Relaxed structures: RuNiAl6

Films of RuNiAl6 with (11-20) faces were cut to different thicknesses. Each has the bulk's composition, and bare surfaces. The in-plane lattice was held at the bulk's, and all atoms relaxed.

RuNiAl6 (P-6m2), relaxed in LDA (VASP):
{"group": "P-6m2", "cell": {"a": 4.177, "c": 7.622}, "sites": [["Al", "1e", "2/3", "1/3", 0], ["Al", "1f", "2/3", "1/3", 0.5], ["Al", "2g", 0, 0, 0.3267], ["Al", "2h", "1/3", "2/3", 0.1718], ["Ni", "1a", 0, 0, 0], ["Ru", "1d", "1/3", "2/3", 0.5]]}

The (11-20) surface of RuNiAl6 (P-6m2), 4.2 Å film, relaxed in LDA (VASP):
16
Lattice="7.6223 0 0 0 7.2346 0 0 0 15.0884" pbc="T T F"
Al 3.811 6.381 6.179
Al 0 5.756 6.336
Al 1.293 1.204 6.415
Al 6.33 1.204 6.415
Al 2.391 3.583 6.623
Al 5.231 3.583 6.623
Ni 0 3.398 6.742
Ru 3.811 1.417 6.912
Ru 3.811 5.034 8.176
Ni 0 7.015 8.346
Al 2.391 7.2 8.465
Al 5.231 7.2 8.465
Al 1.293 4.822 8.674
Al 6.33 4.822 8.674
Al 0 2.139 8.752
Al 3.811 2.764 8.91

The (11-20) surface of RuNiAl6 (P-6m2), 6.3 Å film, relaxed in LDA (VASP):
24
Lattice="7.6223 0 0 0 7.2346 0 0 0 17.1769" pbc="T T F"
Al 1.311 1.177 6.363
Al 6.312 1.177 6.363
Al 0 5.869 6.381
Al 3.811 6.191 6.43
Al 2.445 3.614 6.493
Al 5.178 3.614 6.493
Ru 3.811 1.381 6.55
Ni 0 3.51 6.722
Al 2.467 0.105 8.588
Al 5.155 0.105 8.588
Al 0 2.172 8.588
Al 3.811 2.518 8.588
Al 1.301 4.818 8.588
Al 6.322 4.818 8.588
Ru 3.811 4.977 8.588
Ni 0 7.002 8.588
Ni 0 3.51 10.455
Ru 3.811 1.381 10.627
Al 2.445 3.614 10.684
Al 5.178 3.614 10.684
Al 3.811 6.191 10.747
Al 1.311 1.177 10.814
Al 6.312 1.177 10.814
Al 0 5.869 10.796

The (11-20) surface of RuNiAl6 (P-6m2), 8.4 Å film, relaxed in LDA (VASP):
32
Lattice="7.6223 0 0 0 7.2346 0 0 0 19.2653" pbc="T T F"
Al 1.309 1.229 6.281
Al 6.314 1.229 6.281
Al 3.811 6.205 6.316
Al 0 5.925 6.433
Al 2.455 3.604 6.519
Al 5.167 3.604 6.519
Ru 3.811 1.373 6.602
Ni 0 3.556 6.725
Al 2.456 0.059 8.471
Al 5.166 0.059 8.471
Ru 3.811 4.936 8.465
Al 0 2.202 8.556
Al 1.308 4.777 8.6
Al 6.315 4.777 8.6
Al 3.811 2.489 8.695
Ni 0 7.033 8.677
Ni 0 3.416 10.588
Al 3.811 6.106 10.57
Al 1.308 1.16 10.666
Al 6.315 1.16 10.666
Al 0 5.819 10.709
Ru 3.811 1.318 10.8
Al 2.456 3.676 10.795
Al 5.166 3.676 10.795
Ni 0 7.173 12.54
Ru 3.811 4.99 12.663
Al 2.455 7.221 12.747
Al 5.167 7.221 12.747
Al 0 2.307 12.832
Al 3.811 2.587 12.95
Al 1.309 4.846 12.984
Al 6.314 4.846 12.984

The (11-20) surface of RuNiAl6 (P-6m2), 10.4 Å film, relaxed in LDA (VASP):
40
Lattice="7.6223 0 0 0 7.2346 0 0 0 21.3538" pbc="T T F"
Al 1.301 1.229 6.314
Al 6.321 1.229 6.314
Al 3.811 6.147 6.334
Al 0 5.958 6.388
Al 2.469 3.618 6.455
Al 5.153 3.618 6.455
Ru 3.811 1.347 6.562
Ni 0 3.585 6.744
Al 2.476 0.053 8.486
Al 5.146 0.053 8.486
Al 1.308 4.813 8.539
Al 6.314 4.813 8.539
Al 0 2.252 8.6
Al 3.811 2.487 8.606
Ru 3.811 4.92 8.563
Ni 0 7.076 8.67
Al 1.315 1.121 10.677
Al 6.307 1.121 10.677
Ru 3.811 1.265 10.677
Ni 0 3.469 10.677
Al 2.466 3.653 10.677
Al 5.156 3.653 10.677
Al 0 5.872 10.677
Al 3.811 6.087 10.677
Al 3.811 2.487 12.747
Ni 0 7.076 12.683
Al 0 2.252 12.754
Al 1.308 4.813 12.815
Al 6.314 4.813 12.815
Ru 3.811 4.92 12.791
Al 2.476 0.053 12.868
Al 5.146 0.053 12.868
Ni 0 3.585 14.61
Ru 3.811 1.347 14.792
Al 2.469 3.618 14.899
Al 5.153 3.618 14.899
Al 1.301 1.229 15.039
Al 6.321 1.229 15.039
Al 0 5.958 14.966
Al 3.811 6.147 15.02
